Relaxed structures: Hf2RhZn

In Hf2RhZn, every Zn atom was replaced by Cu, Ga or Au. Each began in the structure of Hf2RhZn, and the atoms and the lattice relaxed within its symmetry.

Hf2RhZn (P4/mmm), relaxed in r2SCAN+SOC:
{"group": "P4/mmm", "cell": {"a": 3.296, "c": 6.417}, "sites": [["Hf", "2g", 0, 0, 0.2452], ["Rh", "1c", 0.5, 0.5, 0], ["Zn", "1d", 0.5, 0.5, 0.5]]}

Hf2RhCu (P4/mmm), relaxed in PBEsol:
{"group": "P4/mmm", "cell": {"a": 3.216, "c": 6.429}, "sites": [["Cu", "1d", 0.5, 0.5, 0.5], ["Hf", "2g", 0, 0, 0.2521], ["Rh", "1c", 0.5, 0.5, 0]]}

Hf2RhCu (P4/mmm), relaxed in r2SCAN+SOC:
{"group": "P4/mmm", "cell": {"a": 3.228, "c": 6.502}, "sites": [["Cu", "1d", 0.5, 0.5, 0.5], ["Hf", "2g", 0, 0, 0.2525], ["Rh", "1c", 0.5, 0.5, 0]]}

Hf2RhGa (P4/mmm), unstable to distortion according to a learned potential, relaxed in PBEsol:
{"group": "P4/mmm", "cell": {"a": 3.346, "c": 6.197}, "sites": [["Ga", "1d", 0.5, 0.5, 0.5], ["Hf", "2g", 0, 0, 0.2432], ["Rh", "1c", 0.5, 0.5, 0]]}

Hf2RhGa (P4/mmm), unstable to distortion according to a learned potential, relaxed in r2SCAN+SOC:
{"group": "P4/mmm", "cell": {"a": 3.376, "c": 6.194}, "sites": [["Ga", "1d", 0.5, 0.5, 0.5], ["Hf", "2g", 0, 0, 0.2438], ["Rh", "1c", 0.5, 0.5, 0]]}

Hf2RhAu (P4/mmm), unstable to distortion according to a learned potential, relaxed in PBEsol:
{"group": "P4/mmm", "cell": {"a": 3.151, "c": 7.203}, "sites": [["Au", "1d", 0.5, 0.5, 0.5], ["Hf", "2g", 0, 0, 0.2332], ["Rh", "1c", 0.5, 0.5, 0]]}

Hf2RhAu (P4/mmm), unstable to distortion according to a learned potential, relaxed in r2SCAN+SOC:
{"group": "P4/mmm", "cell": {"a": 3.204, "c": 7.096}, "sites": [["Au", "1d", 0.5, 0.5, 0.5], ["Hf", "2g", 0, 0, 0.2356], ["Rh", "1c", 0.5, 0.5, 0]]}

Hf2RhAu (P4/mmm), held on the lattice of Hf2RhZn, relaxed in r2SCAN:
{"group": "P4/mmm", "cell": {"a": 3.298, "c": 6.422}, "sites": [["Au", "1d", 0.5, 0.5, 0.5], ["Hf", "2g", 0, 0, 0.2374], ["Rh", "1c", 0.5, 0.5, 0]]}

Hf2RhAu (P4/mmm), held on the lattice of Hf2RhZn, relaxed in PBEsol:
{"group": "P4/mmm", "cell": {"a": 3.282, "c": 6.361}, "sites": [["Au", "1d", 0.5, 0.5, 0.5], ["Hf", "2g", 0, 0, 0.2372], ["Rh", "1c", 0.5, 0.5, 0]]}

Hf2RhAu (P4/mmm), held on the lattice of Hf2RhZn, relaxed in r2SCAN+SOC:
{"group": "P4/mmm", "cell": {"a": 3.296, "c": 6.417}, "sites": [["Au", "1d", 0.5, 0.5, 0.5], ["Hf", "2g", 0, 0, 0.238], ["Rh", "1c", 0.5, 0.5, 0]]}
